Orthorhombic MgGdCu5 from first principles

The starting structure is that of HoCu5Sn (Pnma), with Ho replaced by Gd, and Sn replaced by Mg.

VASP relaxed the atoms and the lattice in PBE+U, with PBE PAW potentials (Mg, Cu, Gd), a 520 eV cutoff, Gaussian smearing of 0.1 eV, U = 6 eV on Gd f and 3×5×3 k-points along the computed cell's own vectors. The spins are collinear and spin–orbit coupling is left out, so no moment has an orbital part. An atom's moment is the part within a sphere round it, so the atoms' moments needn't add up to the cell's. In a test, a search of spin orders like the one below ended with antiparallel spins for three in four known antiferromagnets, and with parallel ones for seven in eight ferromagnets.

Computing times, on virtual CPUs of a shared Intel Xeon server
Method | k-points | Work | Runs | Total CPU time
PBE+U (VASP) | 3×5×3 | 1 cell of 28 atoms, relaxed | 6 | 40 h
A total includes any relaxation, mostly from another method's geometry, and further runs for band edges, spin states, other properties or references, whose cells and meshes can differ.

The PBE+U formation energy is against the pure elements, each relaxed by the same method, and has no fitted corrections. In a test on known compounds, such values lay typically 0.05 eV per atom from measured enthalpies, and over 0.18 in one case of ten. It doesn't show whether the crystal is stable against other compounds.

The crystal is orthorhombic (Pnma). Its 28-atom cell in POSCAR format:
MgGdCu5
1.0
8.2471 0 0
0 5.0925 0
0 0 10.5222
Mg Cu Gd
4 20 4
Direct
0.1376 0.25 0.8618
0.8624 0.75 0.1382
0.3624 0.75 0.3618
0.6376 0.25 0.6382
0.3149 0.25 0.2451
0.6851 0.75 0.7549
0.1851 0.75 0.7451
0.8149 0.25 0.2549
0.0677 0.996 0.3126
0.9323 0.004 0.6874
0.4323 0.004 0.8126
0.9323 0.496 0.6874
0.5677 0.996 0.1874
0.0677 0.504 0.3126
0.5677 0.504 0.1874
0.4323 0.496 0.8126
0.4116 0.25 0.017
0.5884 0.75 0.983
0.0884 0.75 0.517
0.9116 0.25 0.483
0.055 0.25 0.1057
0.945 0.75 0.8943
0.445 0.75 0.6057
0.555 0.25 0.3943
0.2523 0.25 0.5601
0.7477 0.75 0.4399
0.2477 0.75 0.0601
0.7523 0.25 0.9399

Spin moments in μB, in the same order of atoms:
PBE+U: 0.00 0.00 0.00 0.00 0.00 0.00 0.00 0.00 0.00 0.00 0.00 0.00 0.00 0.00 0.00 0.00 0.00 0.00 0.00 0.00 0.00 0.00 0.00 0.00 6.93 −6.93 −6.93 6.93

Property | Method and value
Net spin moment of the 28-atom cell | PBE+U gives 0.00 μB
Formation energy | PBE+U gives −0.186 eV/atom
Volume | PBE+U gives 15.78 Å³ per atom

In PBE+U the state given has antiparallel spins that cancel, and no gap or one of under 0.1 eV. Its spins started with sizes of 7 μB on Gd. The crystal was first relaxed from a start with parallel spins, and two other patterns of signs were then tried at that geometry. The lower lay 5 meV per atom of Gd below the first state, so it was relaxed in its turn and is the one given. The first had parallel spins, with a net moment of 28.99 μB for this cell. So small a difference leaves the true order open. The relaxation kept the symmetry of the atoms and their starting spins. Any distortions of under 0.02 Å were then averaged out.